Relaxed structures: Zr3NbC2N2

One point defect at a time was put into Zr3NbC2N2: C vacancy; Zr vacancy (next to 3 C and 3 N). The perfect cell has 32 atoms. Its lattice was held, and the atoms relaxed.

Zr3NbC2N2 (P-6m2), relaxed in PBEsol:
{"group": "P-6m2", "cell": {"a": 3.172, "c": 10.829}, "sites": [["C", "2i", "2/3", "1/3", 0.1185], ["N", "2i", "2/3", "1/3", 0.3757], ["Nb", "1a", 0, 0, 0], ["Zr", "1b", 0, 0, 0.5], ["Zr", "2h", "1/3", "2/3", 0.2435]]}

Zr3NbC2N2 (P-6m2), relaxed in r2SCAN+D3(BJ):
{"group": "P-6m2", "cell": {"a": 3.181, "c": 10.897}, "sites": [["C", "2i", "2/3", "1/3", 0.1191], ["N", "2i", "2/3", "1/3", 0.3757], ["Nb", "1a", 0, 0, 0], ["Zr", "1b", 0, 0, 0.5], ["Zr", "2h", "1/3", "2/3", 0.2433]]}

A neutral C vacancy in Zr3NbC2N2 (P-6m2), 32-atom cell, relaxed in r2SCAN:
{"group": "P3m1", "cell": {"a": 6.386, "c": 10.934}, "sites": [["C", "1a", 0, 0, 0.108], ["C", "3d", 0.0001, 0.5, 0.8803], ["C", "3d", 0.003, 0.5015, 0.1199], ["N", "1a", 0, 0, 0.3757], ["N", "1a", 0, 0, 0.6348], ["N", "3d", 0.5005, 0.001, 0.6238], ["N", "3d", 0.5006, 0.0012, 0.3761], ["Nb", "1c", "2/3", "1/3", 0.998], ["Nb", "3d", 0.1699, 0.3399, 0.004], ["Zr", "1b", "1/3", "2/3", 0.2453], ["Zr", "1b", "1/3", "2/3", 0.7584], ["Zr", "1c", "2/3", "1/3", 0.4998], ["Zr", "3d", 0.167, 0.3339, 0.5021], ["Zr", "3d", 0.3321, 0.1661, 0.2432], ["Zr", "3d", 0.3422, 0.1711, 0.7501]]}

A neutral C vacancy in Zr3NbC2N2 (P-6m2), 32-atom cell, relaxed in PBEsol:
{"group": "P3m1", "cell": {"a": 6.343, "c": 10.829}, "sites": [["C", "1a", 0, 0, 0.1085], ["C", "3d", 0.0002, 0.5001, 0.8807], ["C", "3d", 0.0031, 0.5015, 0.1192], ["N", "1a", 0, 0, 0.3758], ["N", "1a", 0, 0, 0.6341], ["N", "3d", 0.5005, 0.0011, 0.3761], ["N", "3d", 0.5008, 0.0015, 0.6239], ["Nb", "1c", "2/3", "1/3", 0.9983], ["Nb", "3d", 0.1695, 0.339, 0.0036], ["Zr", "1b", "1/3", "2/3", 0.2453], ["Zr", "1b", "1/3", "2/3", 0.7575], ["Zr", "1c", "2/3", "1/3", 0.4999], ["Zr", "3d", 0.167, 0.3339, 0.5018], ["Zr", "3d", 0.3322, 0.1661, 0.2439], ["Zr", "3d", 0.3414, 0.1707, 0.7504]]}

A neutral C vacancy in Zr3NbC2N2 (P-6m2), 32-atom cell, relaxed in r2SCAN+D3(BJ):
{"group": "P3m1", "cell": {"a": 6.362, "c": 10.897}, "sites": [["C", "1a", 0, 0, 0.1083], ["C", "3d", 0.0002, 0.5001, 0.8803], ["C", "3d", 0.003, 0.5015, 0.1198], ["N", "1a", 0, 0, 0.3757], ["N", "1a", 0, 0, 0.6346], ["N", "3d", 0.5005, 0.0011, 0.6239], ["N", "3d", 0.5006, 0.0012, 0.3761], ["Nb", "1c", "2/3", "1/3", 0.9982], ["Nb", "3d", 0.1697, 0.3393, 0.0037], ["Zr", "1b", "1/3", "2/3", 0.2452], ["Zr", "1b", "1/3", "2/3", 0.758], ["Zr", "1c", "2/3", "1/3", 0.4999], ["Zr", "3d", 0.167, 0.3339, 0.5021], ["Zr", "3d", 0.3322, 0.1661, 0.2433], ["Zr", "3d", 0.3417, 0.1709, 0.7504]]}

A neutral Zr vacancy (next to 3 C and 3 N) in Zr3NbC2N2 (P-6m2), 32-atom cell, relaxed in r2SCAN:
{"group": "P3m1", "cell": {"a": 6.386, "c": 10.934}, "sites": [["C", "1c", "2/3", "1/3", 0.122], ["C", "1c", "2/3", "1/3", 0.8838], ["C", "3d", 0.1662, 0.3325, 0.8799], ["C", "3d", 0.17, 0.34, 0.1147], ["N", "1c", "2/3", "1/3", 0.3759], ["N", "1c", "2/3", "1/3", 0.6215], ["N", "3d", 0.1656, 0.3312, 0.624], ["N", "3d", 0.1754, 0.3508, 0.3806], ["Nb", "1b", "1/3", "2/3", 0.9969], ["Nb", "3d", 0.3288, 0.1644, 0.0038], ["Zr", "1a", 0, 0, 0.7596], ["Zr", "1b", "1/3", "2/3", 0.4993], ["Zr", "3d", 0.0068, 0.5034, 0.2417], ["Zr", "3d", 0.3265, 0.1633, 0.4954], ["Zr", "3d", 0.5009, 0.0019, 0.7589]]}

A neutral Zr vacancy (next to 3 C and 3 N) in Zr3NbC2N2 (P-6m2), 32-atom cell, relaxed in PBEsol:
{"group": "P3m1", "cell": {"a": 6.343, "c": 10.829}, "sites": [["C", "1c", "2/3", "1/3", 0.1214], ["C", "1c", "2/3", "1/3", 0.8843], ["C", "3d", 0.1663, 0.3326, 0.8808], ["C", "3d", 0.1692, 0.3385, 0.1145], ["N", "1c", "2/3", "1/3", 0.3751], ["N", "1c", "2/3", "1/3", 0.6223], ["N", "3d", 0.1654, 0.3309, 0.6239], ["N", "3d", 0.1741, 0.3483, 0.3787], ["Nb", "1b", "1/3", "2/3", 0.9977], ["Nb", "3d", 0.3297, 0.1648, 0.0041], ["Zr", "1a", 0, 0, 0.7589], ["Zr", "1b", "1/3", "2/3", 0.5001], ["Zr", "3d", 0.0063, 0.5032, 0.2437], ["Zr", "3d", 0.3286, 0.1643, 0.4954], ["Zr", "3d", 0.5008, 0.0017, 0.7579]]}

A neutral Zr vacancy (next to 3 C and 3 N) in Zr3NbC2N2 (P-6m2), 32-atom cell, relaxed in r2SCAN+D3(BJ):
{"group": "P3m1", "cell": {"a": 6.362, "c": 10.897}, "sites": [["C", "1c", "2/3", "1/3", 0.122], ["C", "1c", "2/3", "1/3", 0.8838], ["C", "3d", 0.1663, 0.3325, 0.88], ["C", "3d", 0.1697, 0.3393, 0.1151], ["N", "1c", "2/3", "1/3", 0.3758], ["N", "1c", "2/3", "1/3", 0.6215], ["N", "3d", 0.1657, 0.3313, 0.624], ["N", "3d", 0.175, 0.3501, 0.3802], ["Nb", "1b", "1/3", "2/3", 0.9971], ["Nb", "3d", 0.3287, 0.1644, 0.0039], ["Zr", "1a", 0, 0, 0.7594], ["Zr", "1b", "1/3", "2/3", 0.4994], ["Zr", "3d", 0.0066, 0.5033, 0.242], ["Zr", "3d", 0.3267, 0.1634, 0.4953], ["Zr", "3d", 0.5009, 0.0019, 0.7587]]}
